Relaxed structures: MgCu2O3

Hydrostatic pressure was applied to MgCu2O3. The atoms and the lattice relaxed at each pressure.

MgCu2O3 (P4mm), at 3 GPa, relaxed in rev-vdW-DF2 (VASP):
{"group": "P4mm", "cell": {"a": 3.819, "c": 9.22}, "sites": [["Cu", "1a", 0, 0, 0.3699], ["Cu", "1b", 0.5, 0.5, 0.2992], ["Cu", "1b", 0.5, 0.5, 0.6278], ["Cu", "1b", 0.5, 0.5, 0.9648], ["Mg", "1a", 0, 0, 0.0655], ["Mg", "1a", 0, 0, 0.719], ["O", "2c", 0, 0.5, 0.3231], ["O", "2c", 0, 0.5, 0.6606], ["O", "2c", 0, 0.5, 0.9932]]}

MgCu2O3 (P4mm), at 6 GPa, relaxed in rev-vdW-DF2 (VASP):
{"group": "P4mm", "cell": {"a": 3.781, "c": 8.816}, "sites": [["Cu", "1a", 0, 0, 0.3842], ["Cu", "1b", 0.5, 0.5, 0.2911], ["Cu", "1b", 0.5, 0.5, 0.6219], ["Cu", "1b", 0.5, 0.5, 0.9591], ["Mg", "1a", 0, 0, 0.0775], ["Mg", "1a", 0, 0, 0.7342], ["O", "2c", 0, 0.5, 0.3201], ["O", "2c", 0, 0.5, 0.6577], ["O", "2c", 0, 0.5, 0.9882]]}

MgCu2O3 (P4mm), at 12 GPa, relaxed in rev-vdW-DF2 (VASP):
{"group": "P4mm", "cell": {"a": 3.675, "c": 8.341}, "sites": [["Cu", "1a", 0, 0, 0.4579], ["Cu", "1b", 0.5, 0.5, 0.3088], ["Cu", "1b", 0.5, 0.5, 0.6083], ["Cu", "1b", 0.5, 0.5, 0.956], ["Mg", "1a", 0, 0, 0.1294], ["Mg", "1a", 0, 0, 0.7866], ["O", "2c", 0, 0.5, 0.275], ["O", "2c", 0, 0.5, 0.6424], ["O", "2c", 0, 0.5, 0.9591]]}
